NaHfS2 (R-3m)

NaHfS2 was built from NaZrS2 (R-3m) by replacing Zr by Hf.

Method
Structure relaxed by r2SCAN in our DFT code. Relaxed separately: the hybrid HSE06 (our DFT code).

Computing times, on virtual CPUs of a shared Intel Xeon server
Method | k-points | One run
r2SCAN (our DFT code) | 13×13×13 | 98 s on 1 CPU
r2SCAN (VASP) | 13×13×13 | not given
r2SCAN+SOC (our DFT code) | 13×13×13 | 1.8 min on 2 CPUs
OFR2 (VASP) | 13×13×13 | not given
HSE06 (our DFT code) | 11×11×11 | 54 s on 8 CPUs
One run is the wall time to compute the 4-atom cell from scratch, at fixed geometry with those k-points, plus any analysis of its bands, orbitals and charges, which differs between methods.

The formation energy's elemental references include the S8 molecule. The plasma energy is the unscreened one, from the bands' slopes on the Fermi surface, which was sampled on a fine grid of its own, and not on the k-mesh. It is not the plasmon's energy, which is shifted by transitions between bands. Among metals that have been measured, Drude fits to optical data mostly come within 10% of such values for simple and noble metals. They are up to about 40% lower for transition metals and their compounds, and lower still for strongly correlated ones. The mean over directions is a root mean square, and can be far from the value in any one direction: here the values in the basal plane and along c differ by a factor of up to 3.6. Spin-orbit coupling can matter with Hf: in tests on metals with 5d elements, it lowered the plasma energy by 5% typically and 17% at most. The product ρλ of resistivity and mean free path follows from the Fermi surface alone, which was sampled on a fine grid of its own, and not on the k-mesh. It assumes one mean free path λ for all electrons, and gives neither ρ nor λ by itself. The smaller it is, the less resistivity a thin film's or wire's surfaces add. As a guide to real films it is rough: among metals that have been measured, fits to resistivity against thickness match it for some, and are larger for most, at times tenfold. The mean over directions is a harmonic one, and can be far from the value in any one direction: here the values in the basal plane and along c differ more than tenfold. Spin-orbit coupling can matter with Hf: in tests on W and Pt, it raised ρλ by 10 to 25%. HSE06 tends to make a metal's bands too wide and its moments too large, so a GGA is often nearer to measurement.

Structure
The crystal is trigonal (R-3m). Its primitive cell in POSCAR format:
NaHfS2
1.0
-3.6379 0 0
1.819 -3.1506 0
1.819 1.0502 6.7482
Na S Hf
1 2 1
Direct
0 0 0
0.4822 0.2411 0.7232
0.5178 0.7589 0.2768
0 0.5 0.5

Properties
Formation energy (eV/atom): r2SCAN gives −1.695, HSE06 gives −1.587
Volume per atom (Å³): r2SCAN gives 19.34, HSE06 gives 19.35
Drude plasma energy (mean over directions), in eV: r2SCAN gives 4.21
Resistivity times mean free path, ρλ (mean over directions), in 10⁻¹⁶ Ω m²: r2SCAN gives 17.9

It has no band gap in r2SCAN, and the states at the Fermi level are mainly Hf d. It has none in HSE06 either.

Stability
At 0 K, HSE06 finds no imaginary vibration at the zone centre.